Relaxed structures: Ga2SeS

In Ga2SeS, one S atom in 8 (site 1 of 2) was replaced by Cl or As. All runs used one cell of 32 atoms, in which the atoms and the lattice relaxed.

Ga2SeS (R3m), relaxed in r2SCAN+D3(BJ) (VASP):
{"group": "R3m", "cell": {"a": 3.668, "c": 47.291}, "sites": [["Ga", "3a", 0, 0, 0.0259], ["Ga", "3a", 0, 0, 0.4744], ["Ga", "3a", 0, 0, 0.5257], ["Ga", "3a", 0, 0, 0.9744], ["S", "3a", 0, 0, 0.286], ["S", "3a", 0, 0, 0.3809], ["Se", "3a", 0, 0, 0.7825], ["Se", "3a", 0, 0, 0.8842]]}

Ga2SeS (R3m), relaxed in rev-vdW-DF2 (VASP):
{"group": "R3m", "cell": {"a": 3.701, "c": 47.198}, "sites": [["Ga", "3a", 0, 0, 0.0263], ["Ga", "3a", 0, 0, 0.474], ["Ga", "3a", 0, 0, 0.5259], ["Ga", "3a", 0, 0, 0.9742], ["S", "3a", 0, 0, 0.2854], ["S", "3a", 0, 0, 0.3817], ["Se", "3a", 0, 0, 0.7815], ["Se", "3a", 0, 0, 0.885]]}

Cl substituting for S (site 1 of 2) in Ga2SeS (R3m), 1 in 8, spin-polarized, relaxed in r2SCAN+D3(BJ) (VASP):
{"group": "R3m", "cell": {"a": 7.358, "c": 47.224}, "sites": [["Cl", "3a", 0, 0, 0.3778], ["Ga", "3a", 0, 0, 0.0266], ["Ga", "3a", 0, 0, 0.4746], ["Ga", "3a", 0, 0, 0.526], ["Ga", "3a", 0, 0, 0.9747], ["Ga", "9b", 0.1668, 0.3337, 0.8592], ["Ga", "9b", 0.167, 0.3339, 0.8079], ["Ga", "9b", 0.1682, 0.3365, 0.3071], ["Ga", "9b", 0.1932, 0.3865, 0.3576], ["S", "3a", 0, 0, 0.2864], ["S", "9b", 0.1679, 0.3359, 0.6191], ["S", "9b", 0.1691, 0.3383, 0.7162], ["Se", "3a", 0, 0, 0.7828], ["Se", "3a", 0, 0, 0.8843], ["Se", "9b", 0.0002, 0.5001, 0.8845], ["Se", "9b", 0.1669, 0.3339, 0.116]]}

Cl substituting for S (site 1 of 2) in Ga2SeS (R3m), 1 in 8, spin-polarized, relaxed in rev-vdW-DF2 (VASP):
{"group": "R3m", "cell": {"a": 7.437, "c": 47.074}, "sites": [["Cl", "3a", 0, 0, 0.6212], ["Ga", "3a", 0, 0, 0.0255], ["Ga", "3a", 0, 0, 0.4737], ["Ga", "3a", 0, 0, 0.5257], ["Ga", "3a", 0, 0, 0.973], ["Ga", "9b", 0.0004, 0.5002, 0.4739], ["Ga", "9b", 0.0007, 0.5004, 0.5259], ["Ga", "9b", 0.0048, 0.5024, 0.0265], ["Ga", "9b", 0.0469, 0.5235, 0.9752], ["S", "3a", 0, 0, 0.7138], ["S", "9b", 0.0027, 0.5013, 0.7149], ["S", "9b", 0.0033, 0.5017, 0.6166], ["Se", "3a", 0, 0, 0.115], ["Se", "3a", 0, 0, 0.2181], ["Se", "9b", 0.0006, 0.5003, 0.2183], ["Se", "9b", 0.1668, 0.3336, 0.4481]]}

As substituting for S (site 1 of 2) in Ga2SeS (R3m), 1 in 8, relaxed in r2SCAN+D3(BJ) (VASP):
{"group": "R3m", "cell": {"a": 7.399, "c": 46.332}, "sites": [["As", "3a", 0, 0, 0.8857], ["Ga", "3a", 0, 0, 0.026], ["Ga", "3a", 0, 0, 0.4738], ["Ga", "3a", 0, 0, 0.5263], ["Ga", "3a", 0, 0, 0.9736], ["Ga", "9b", 0.0002, 0.5001, 0.9734], ["Ga", "9b", 0.0068, 0.5034, 0.5274], ["Ga", "9b", 0.1667, 0.3334, 0.3592], ["Ga", "9b", 0.1667, 0.3335, 0.8078], ["S", "3a", 0, 0, 0.7857], ["S", "9b", 0.0003, 0.5002, 0.7855], ["S", "9b", 0.0007, 0.5004, 0.8804], ["Se", "3a", 0, 0, 0.2813], ["Se", "3a", 0, 0, 0.3846], ["Se", "9b", 0.0002, 0.5001, 0.3846], ["Se", "9b", 0.1669, 0.3338, 0.6148]]}

As substituting for S (site 1 of 2) in Ga2SeS (R3m), 1 in 8, relaxed in rev-vdW-DF2 (VASP):
{"group": "R3m", "cell": {"a": 7.466, "c": 46.29}, "sites": [["As", "3a", 0, 0, 0.613], ["Ga", "3a", 0, 0, 0.0267], ["Ga", "3a", 0, 0, 0.4737], ["Ga", "3a", 0, 0, 0.5265], ["Ga", "3a", 0, 0, 0.9736], ["Ga", "9b", 0, 0.5, 0.4738], ["Ga", "9b", 0.0001, 0.5001, 0.0258], ["Ga", "9b", 0.1668, 0.3337, 0.8602], ["Ga", "9b", 0.1709, 0.3417, 0.3057], ["S", "3a", 0, 0, 0.7151], ["S", "9b", 0.1668, 0.3336, 0.0486], ["S", "9b", 0.167, 0.3341, 0.9524], ["Se", "3a", 0, 0, 0.1146], ["Se", "3a", 0, 0, 0.2195], ["Se", "9b", 0.0008, 0.5004, 0.2193], ["Se", "9b", 0.1669, 0.3338, 0.4479]]}
